Computed properties of In3Ga2Sb2As3 (Cm)

In3Ga2Sb2As3 was modelled from In3Ga2P2As3 (Cm; itself made from InAs by substitution) by replacing P by Sb.

VASP relaxed the cell in r2SCAN, with PBE PAW potentials (Ga_d, As, In_d, Sb), a 520 eV cutoff, Gaussian smearing of 0.1 eV. That geometry also served for the hybrid HSE06 (VASP). A copy was also relaxed with PBEsol (VASP) and the machine-learned potential MACE-MPA-0.

Computing times, on virtual CPUs of a shared Intel Xeon server
Method | k-points | One run
r2SCAN (VASP) | 6×6×6 | 3.9 min on 12 CPUs
PBEsol (VASP) | 6×6×6 | 3.1 min on 6 CPUs
mBJ (VASP) | 6×6×6 | 4.4 min on 4 CPUs
HSE06 (VASP) | 3×3×3 | 12 min on 16 CPUs
MACE-MPA-0 | n/a | under 1 s on 1 CPU
One run is the wall time to compute the 10-atom cell from scratch, at fixed geometry with those k-points, plus any analysis of its bands, orbitals and charges, which differs between methods.

Spin-orbit coupling is left out of the properties listed below, though the crystal holds Sb.

data_In3Ga2Sb2As3
_symmetry_space_group_name_H-M 'Cm'
_symmetry_Int_Tables_number 8
_cell_length_a 14.272
_cell_length_b 4.325
_cell_length_c 10.611
_cell_angle_alpha 90
_cell_angle_beta 119.24
_cell_angle_gamma 90
loop_
_atom_site_label
_atom_site_fract_x
_atom_site_fract_y
_atom_site_fract_z
Sb1 0.9856 0 0.9775
Sb2 0.6046 0 0.4197
Ga1 0.3862 0 0.8278
Ga2 0.6042 0 0.6688
As1 0.1997 0 0.7912
As2 0.4136 0 0.6136
As3 0.7952 0 0.1995
In1 0.8148 0 0.4608
In2 0.9931 0 0.2469
In3 0.203 0 0.0443

Method | Band gap (eV) | Formation energy (eV/atom) | Volume per atom (Å³) | Bulk modulus (GPa)
r2SCAN | 0.00 | −0.313 | 28.57 | n/a
HSE06 | 0.34 | n/a | n/a | n/a
PBEsol | 0.00 | −0.156 | 28.28 | n/a
MACE-MPA-0 | n/a | −0.200 | 29.65 | 47

It has no band gap in r2SCAN.

At 0 K, MACE-MPA-0 finds no imaginary vibration in a supercell of 80 atoms.